Relaxed structures: MgHf2Zr

Films of MgHf2Zr with (110) faces were cut to different thicknesses. Each has the bulk's composition, and bare surfaces. The in-plane lattice was held at the bulk's, and all atoms relaxed.

MgHf2Zr (P4mm), relaxed in PBEsol:
{"group": "P4mm", "cell": {"a": 3.094, "c": 9.16}, "sites": [["Hf", "1a", 0, 0, 0.4941], ["Hf", "1b", 0.5, 0.5, 0.261], ["Mg", "1a", 0, 0, 0.0001], ["Zr", "1b", 0.5, 0.5, 0.7362]]}

The (110) surface of MgHf2Zr (P4mm), 4.4 Å film, relaxed in r2SCAN:
8
Lattice="9.2339 0 0 0 4.4253 0 0 0 15.1876" pbc="T T F"
Zr 2.435 0 6.571
Hf 6.837 0 6.611
Mg 0.008 2.213 6.609
Hf 4.649 2.213 6.632
Mg 0.008 0 8.579
Hf 4.649 0 8.555
Zr 2.435 2.213 8.617
Hf 6.837 2.213 8.577

The (110) surface of MgHf2Zr (P4mm), 4.4 Å film, relaxed in PBEsol:
8
Lattice="9.16 0 0 0 4.3754 0 0 0 15.1876" pbc="T T F"
Zr 2.428 0 6.585
Hf 6.77 0 6.62
Mg 0.012 2.188 6.587
Hf 4.607 2.188 6.629
Mg 0.012 0 8.601
Hf 4.607 0 8.558
Zr 2.428 2.188 8.603
Hf 6.77 2.188 8.568

The (110) surface of MgHf2Zr (P4mm), 6.6 Å film, relaxed in r2SCAN:
12
Lattice="9.2339 0 0 0 4.4253 0 0 0 17.3752" pbc="T T F"
Mg 0.002 2.213 6.488
Zr 2.435 0 6.557
Hf 6.854 0 6.625
Hf 4.657 2.213 6.671
Mg 0.022 0 8.688
Hf 4.648 0 8.688
Zr 2.356 2.213 8.688
Hf 6.864 2.213 8.688
Hf 4.657 2.213 10.705
Zr 2.435 0 10.818
Hf 6.854 0 10.75
Mg 0.002 2.213 10.887

The (110) surface of MgHf2Zr (P4mm), 6.6 Å film, relaxed in PBEsol:
12
Lattice="9.16 0 0 0 4.3754 0 0 0 17.3752" pbc="T T F"
Mg 0.005 2.188 6.481
Zr 2.428 0 6.603
Hf 6.785 0 6.641
Hf 4.617 2.188 6.704
Mg 0.018 0 8.688
Hf 4.614 0 8.688
Zr 2.315 2.188 8.688
Hf 6.836 2.188 8.688
Hf 6.785 0 10.735
Hf 4.617 2.188 10.671
Zr 2.428 0 10.773
Mg 0.005 2.188 10.894

The (110) surface of MgHf2Zr (P4mm), 8.8 Å film, relaxed in r2SCAN:
16
Lattice="9.2339 0 0 0 4.4253 0 0 0 19.5628" pbc="T T F"
Zr 2.409 0 6.524
Mg 9.222 2.213 6.479
Hf 6.857 0 6.577
Hf 4.658 2.213 6.661
Mg 0.01 0 8.584
Zr 2.406 2.213 8.617
Hf 6.856 2.213 8.646
Hf 4.675 0 8.662
Zr 2.406 0 10.946
Hf 6.856 0 10.917
Hf 4.675 2.213 10.901
Mg 0.01 2.213 10.979
Hf 4.658 0 12.902
Zr 2.409 2.213 13.039
Hf 6.857 2.213 12.986
Mg 9.222 0 13.084

The (110) surface of MgHf2Zr (P4mm), 8.8 Å film, relaxed in PBEsol:
16
Lattice="9.16 0 0 0 4.3754 0 0 0 19.5628" pbc="T T F"
Mg 9.153 2.188 6.484
Zr 2.406 0 6.562
Hf 6.785 0 6.601
Hf 4.613 2.188 6.703
Mg 0.012 0 8.599
Zr 2.377 2.188 8.626
Hf 6.813 2.188 8.645
Hf 4.637 0 8.685
Zr 2.377 0 10.937
Hf 6.813 0 10.918
Hf 4.637 2.188 10.878
Mg 0.012 2.188 10.963
Hf 4.613 0 12.859
Zr 2.406 2.188 13.001
Hf 6.785 2.188 12.962
Mg 9.153 0 13.078

The (110) surface of MgHf2Zr (P4mm), 10.9 Å film, relaxed in r2SCAN:
20
Lattice="9.2339 0 0 0 4.4253 0 0 0 21.7504" pbc="T T F"
Zr 2.422 0 6.507
Mg 9.222 2.213 6.454
Hf 6.845 0 6.554
Hf 4.66 2.213 6.637
Mg 0.005 0 8.609
Hf 4.672 0 8.646
Zr 2.423 2.213 8.625
Hf 6.843 2.213 8.648
Zr 2.423 0 10.875
Hf 6.837 0 10.875
Mg 0.002 2.213 10.875
Hf 4.671 2.213 10.875
Mg 0.005 0 13.142
Hf 4.672 0 13.104
Zr 2.423 2.213 13.125
Hf 6.843 2.213 13.103
Hf 4.66 2.213 15.113
Zr 2.422 0 15.243
Hf 6.845 0 15.196
Mg 9.222 2.213 15.297

The (110) surface of MgHf2Zr (P4mm), 10.9 Å film, relaxed in PBEsol:
20
Lattice="9.16 0 0 0 4.3754 0 0 0 21.7504" pbc="T T F"
Mg 9.155 2.188 6.481
Zr 2.427 0 6.559
Hf 6.769 0 6.599
Hf 4.615 2.188 6.687
Mg 0.008 0 8.641
Hf 4.629 0 8.676
Zr 2.392 2.188 8.657
Hf 6.794 2.188 8.669
Zr 2.428 0 10.875
Hf 6.767 0 10.875
Mg 0.004 2.188 10.875
Hf 4.63 2.188 10.875
Mg 0.008 0 13.109
Hf 4.629 0 13.074
Zr 2.392 2.188 13.093
Hf 6.794 2.188 13.081
Hf 4.615 2.188 15.064
Zr 2.427 0 15.191
Hf 6.769 0 15.151
Mg 9.155 2.188 15.269
